In8Bi7P (F-43m)

This crystal was built from InP (F-43m) by replacing 87.5% of the P by Bi in an ordered pattern.

How was it computed?
We optimised the atoms and lattice with plane-wave r2SCAN in our DFT code, keeping the symmetry. For comparison we relaxed it with PBEsol (our DFT code).

Computing times, on virtual CPUs of a shared AMD EPYC server
Method | k-points | One run
r2SCAN (our DFT code) | 4×4×4 | 67 s on 2 CPUs
PBEsol (our DFT code) | 4×4×4 | 58 s on 1 CPU
HSE06 (VASP) | 2×2×2 | not given
One run is the wall time to compute the 16-atom cell from scratch, at fixed geometry with those k-points, plus any analysis of its bands, orbitals and charges, which differs between methods.

In a related crystal, the mean lattice thermal conductivity at 300 K still moved with a new fit of force constants to other supercells, with denser k-meshes, and a denser mesh of phonons. The formation energy's elemental references include orthorhombic P. For the thermal conductivity, force constants were fitted to randomly displaced supercells, with k-meshes of their own, for the phonons' Boltzmann equation with three-phonon, four-phonon and isotope scattering. The crystal is perfect, ordered and at its 0 K volume, and conduction and scattering by electrons are left out. With r2SCAN or PBEsol, half of about 90 measured crystals came within a fifth and nine in ten within a factor of 2, not counting the softest and most anharmonic, for which no value is given. Heat that tunnels between modes is added, by Wigner's formula. Where a gap was too narrow for Born charges, long-range dipole forces are left out, which in tests changed a value by up to about 10%. A random alloy can conduct several times less than an ordered one, and tens of times less if its masses differ widely. A learned potential lacks long-range dipole forces, and is typically 10 to 25% from DFT.

Where are the atoms?
{"space_group": "F-43m (No. 216)", "abc_angstrom": [13.299, 13.299, 13.299], "angles": [90, 90, 90], "sites": [["Bi", "4d", 0.25, 0.25, 0.75], ["Bi", "24f", 0, 0, 0.2485], ["P", "4c", 0.25, 0.25, 0.25], ["In", "16e", 0.134, 0.134, 0.134], ["In", "16e", 0.1244, 0.1244, 0.6244]]}

What does the calculation predict?
Property | r2SCAN | PBEsol
Formation energy (eV/atom) | −0.082 | 0.057
Volume per atom (Å³) | 36.75 | 36.21
Mean lattice thermal conductivity at 300 K (W/(m K)) | 3.04 | 1.26
Bulk modulus (GPa) | n/a | 38

It has no band gap in r2SCAN.

What is known of its stability?
At 0 K, r2SCAN finds no imaginary vibration at the zone centre, though the machine-learned potential PET-OMat-S finds a vibration that is very soft or unstable. Its r2SCAN energy of mixing from InP and InBi in the F-43m structure is +35 meV/atom.